Relaxed structures: Cd3Sb2

In Cd3Sb2, every Cd atom was replaced by Mg, Zn or Hg. Each began in the structure of Cd3Sb2, and the atoms and the lattice relaxed within its symmetry.

Cd3Sb2 (Pn-3m), unstable to distortion according to a learned potential, relaxed in LDA (CP2K):
{"group": "Pn-3m", "origin": 2, "cell": {"a": 6.665}, "sites": [["Cd", "6d", 0.25, 0.25, 0.75], ["Sb", "4b", 0, 0, 0]]}

Zn3Sb2 (Pn-3m), unstable to distortion according to a learned potential, relaxed in LDA (CP2K):
{"group": "Pn-3m", "origin": 2, "cell": {"a": 6.19}, "sites": [["Sb", "4b", 0, 0, 0], ["Zn", "6d", 0.25, 0.25, 0.75]]}

Hg3Sb2 (Pn-3m), unstable to distortion according to a learned potential, relaxed in LDA (CP2K):
{"group": "Pn-3m", "origin": 2, "cell": {"a": 6.704}, "sites": [["Hg", "6d", 0.25, 0.25, 0.75], ["Sb", "4b", 0, 0, 0]]}

Hg3Sb2 (Pn-3m), held on the lattice of Cd3Sb2, relaxed in LDA (CP2K):
{"group": "Pn-3m", "origin": 2, "cell": {"a": 6.662}, "sites": [["Hg", "6d", 0.25, 0.25, 0.75], ["Sb", "4b", 0, 0, 0]]}
